Relaxed structures: TiS2

In TiS2, one Ti atom in 9 was replaced by Ca, Ru or Pd. All runs used one cell of 27 atoms, in which the atoms and the lattice relaxed.

Ca substituting for Ti in TiS2 (P-3m1), 1 in 9, relaxed in r2SCAN+rVV10:
{"group": "R-3m", "cell": {"a": 10.429, "c": 16.885}, "sites": [["Ca", "3a", 0, 0, 0], ["S", "18h", 0.0846, 0.5423, 0.752], ["S", "18h", 0.1092, 0.2185, 0.4136], ["S", "18h", 0.1107, 0.5554, 0.417], ["Ti", "6c", 0, 0, 0.3303], ["Ti", "18f", 0, 0.3335, 0]]}

Ca substituting for Ti in TiS2 (P-3m1), 1 in 9, relaxed in rVV10:
{"group": "R-3m", "cell": {"a": 10.533, "c": 16.865}, "sites": [["Ca", "3a", 0, 0, 0], ["S", "18h", 0.0852, 0.5426, 0.7528], ["S", "18h", 0.1093, 0.2187, 0.4145], ["S", "18h", 0.1108, 0.5554, 0.4179], ["Ti", "6c", 0, 0, 0.3305], ["Ti", "18f", 0, 0.3332, 0]]}

Ru substituting for Ti in TiS2 (P-3m1), 1 in 9, spin-polarized, relaxed in r2SCAN+rVV10:
{"group": "R-3m", "cell": {"a": 10.127, "c": 17.324}, "sites": [["Ru", "3a", 0, 0, 0], ["S", "18h", 0.1097, 0.2194, 0.0834], ["S", "18h", 0.1098, 0.5549, 0.0817], ["S", "18h", 0.1104, 0.5552, 0.415], ["Ti", "6c", 0, 0, 0.3358], ["Ti", "18f", 0, 0.3285, 0]]}

Ru substituting for Ti in TiS2 (P-3m1), 1 in 9, spin-polarized, relaxed in rVV10:
{"group": "R-3m", "cell": {"a": 10.215, "c": 17.201}, "sites": [["Ru", "3a", 0, 0, 0], ["S", "18h", 0.1093, 0.5546, 0.0831], ["S", "18h", 0.1103, 0.2206, 0.0859], ["S", "18h", 0.1104, 0.5552, 0.4163], ["Ti", "6c", 0, 0, 0.3373], ["Ti", "18f", 0, 0.326, 0]]}

Pd substituting for Ti in TiS2 (P-3m1), 1 in 9, relaxed in r2SCAN+rVV10:
{"group": "R-3m", "cell": {"a": 10.222, "c": 17.272}, "sites": [["Pd", "3a", 0, 0, 0], ["S", "18h", 0.1106, 0.2212, 0.0815], ["S", "18h", 0.1109, 0.5554, 0.4147], ["S", "18h", 0.111, 0.2219, 0.415], ["Ti", "6c", 0, 0, 0.3328], ["Ti", "18f", 0, 0.3331, 0]]}

Pd substituting for Ti in TiS2 (P-3m1), 1 in 9, relaxed in rVV10:
{"group": "R-3m", "cell": {"a": 10.324, "c": 17.174}, "sites": [["Pd", "3a", 0, 0, 0], ["S", "18h", 0.1102, 0.5551, 0.75], ["S", "18h", 0.1108, 0.5554, 0.4161], ["S", "18h", 0.1108, 0.2216, 0.4163], ["Ti", "6c", 0, 0, 0.3324], ["Ti", "18f", 0, 0.3333, 0]]}
